Crystal record: Lu2Mn12P7 (Pm)

The starting structure is Materials Project mp-865350.

VASP relaxed the atoms and the lattice in PBE, with PBE PAW potentials (P, Mn_pv, Lu_3), a 520 eV cutoff, Gaussian smearing of 0.1 eV and 3×3×8 k-points along the computed cell's own vectors. The spins are collinear and spin–orbit coupling is left out, so no moment has an orbital part. An atom's moment is the part within a sphere round it, so the atoms' moments needn't add up to the cell's. In a test, such moments on V to Ni lay typically 0.2 to 0.4 μB from measured ordered moments. In a test, a search of spin orders like the one below ended with antiparallel spins for three in four known antiferromagnets, and with parallel ones for seven in eight ferromagnets.

Computing times, on virtual CPUs of a shared server
Method | k-points | Work | Runs | Total CPU time
PBE (VASP) | 3×3×8 | 1 cell of 21 atoms, relaxed | 8 | 20 h
A total includes any relaxation, mostly from another method's geometry, and further runs for band edges, spin states, other properties or references, whose cells and meshes can differ.

The relaxed crystal lies within 0.1 Å of the higher symmetry P-6. In a test of crystals so near a higher symmetry, about one in twenty had stopped over 1 meV per atom short of its minimum. The PBE formation energy is against the pure elements, each relaxed by the same method, and has no fitted corrections. In a test on known compounds, such values lay typically 0.05 eV per atom from measured enthalpies, and over 0.18 in one case of ten. It doesn't show whether the crystal is stable against other compounds.

Property | Method and value
Net spin moment of the 21-atom cell | PBE gives 4.86 μB
Formation energy | PBE gives −0.725 eV/atom
Volume | PBE gives 12.59 Å³ per atom

In PBE the state given has antiparallel spins that don't cancel, and no gap or one of under 0.1 eV. Its spins started with sizes of 4 μB on some of the Mn. The crystal was first relaxed from a start with parallel spins, and one other pattern of signs was then tried at that geometry. That lay 13 meV per atom of Mn below the first state, so it was relaxed in its turn and is the one given. The first had antiparallel spins that don't cancel, with a net moment of 15.95 μB for this cell. An order that wasn't tried may lie lower. The relaxation kept the symmetry of the atoms and their starting spins. Any distortions of under 0.02 Å were then averaged out. The crystal started in the space group P-6 and ended in Pm. That change may belong to this one state at 0 K, and need not be seen in a sample.

The crystal is monoclinic, Pm (No. 6), with a = 9.222 Å, b = 3.575 Å, c = 9.228 Å, β = 119.6°. These and the sites are of the conventional cell, and the computed one has 21 atoms.

Element | Site | Position | Spin moment in PBE (μB)
P | 1b | 0.5370, 1/2, 0.6153 | −0.01
P | 1b | 0.0800, 1/2, 0.4658 | 0.04
P | 1b | 0.3816, 1/2, 0.9180 | −0.07
P | 1a | 0.2528, 0, 0.2095 | 0.01
P | 1a | 0.9575, 0, 0.7465 | −0.06
P | 1a | 0.7901, 0, 0.0448 | 0.00
P | 1a | 2/3, 0, 1/3 | 0.00
Mn | 1a | 0.2397, 0, 0.9544 | 1.61
Mn | 1a | 0.7150, 0, 0.7602 | 1.66
Mn | 1a | 0.0434, 0, 0.2868 | −1.71
Mn | 1a | 0.5083, 0, 0.4501 | −1.10
Mn | 1a | 0.9414, 0, 0.4893 | −0.35
Mn | 1a | 0.5472, 0, 0.0561 | 0.74
Mn | 1b | 0.2755, 1/2, 0.3781 | −1.70
Mn | 1b | 0.1026, 1/2, 0.7252 | 1.46
Mn | 1b | 0.6212, 1/2, 0.8972 | 1.81
Mn | 1b | 0.4418, 1/2, 0.2041 | 2.55
Mn | 1b | 0.7715, 1/2, 0.5638 | 2.46
Mn | 1b | 0.7929, 1/2, 0.2354 | −2.51
Lu | 1a | 0.3346, 0, 0.6661 | −0.02
Lu | 1b | 0.9992, 1/2, 0.9999 | −0.03